Tetragonal Zr2Sn from first principles

The starting structure is a calculated one from the Alexandria database (agm002385207).

How was it computed?
Structure relaxed by r2SCAN in our DFT code. Also run on that structure: the hybrid HSE06 (our DFT code). Relaxed separately: PBEsol (our DFT code) and the machine-learned potential MACE-MPA-0.

Computing times, on virtual CPUs of a shared AMD EPYC server
Method | k-points | One run
r2SCAN (our DFT code) | 10×10×5 | 1.7 min on 1 CPU
r2SCAN (VASP) | 10×10×5 | not given
PBEsol (our DFT code) | 10×10×5 | 48 s on 1 CPU
r2SCAN+rVV10 (our DFT code) | 10×10×5 | 37 s on 1 CPU
SCAN+rVV10 (VASP) | 10×10×5 | not given
HSE06 (our DFT code) | 10×10×5 | 2.6 min on 8 CPUs
MACE-MPA-0 | n/a | under 1 s on 1 CPU
One run is the wall time to compute the 6-atom cell from scratch, at fixed geometry with those k-points, plus any analysis of its bands, orbitals and charges, which differs between methods.

HSE06 tends to make a metal's bands too wide and its moments too large, so a GGA is often nearer to measurement. The density of states is a broadened average over interpolated bands, and can be 20% or more from the value at the Fermi level itself.

Where are the atoms?
The crystal is tetragonal, P4/nmm (No. 129, origin choice 1), with a = 4.136 Å, c = 8.069 Å. Its sites are Zr 2a (0, 0, 0), 2c (1/2, 0, 0.357); Sn 2c (0, 1/2, 0.277).

What does the calculation predict?
Property | r2SCAN | HSE06 | PBEsol | MACE-MPA-0
Formation energy (eV/atom) | −0.529 | n/a | −0.534 | −0.450
Volume per atom (Å³) | 23.00 | n/a | 22.20 | 23.14
Bulk modulus (GPa) | n/a | n/a | 110 | 92
Density of states at E_F (states/eV per atom) | 0.73 | 0.62 | 0.73 | n/a
Shear modulus (GPa) | n/a | n/a | 33 | 27
Highest phonon at Γ (cm⁻¹) | n/a | n/a | 238 | 191

It has no band gap in r2SCAN, and the states at the Fermi level are mainly Zr d. It has none in HSE06 either.

What is known of its stability?
At 0 K, PBEsol finds no imaginary vibration at the zone centre.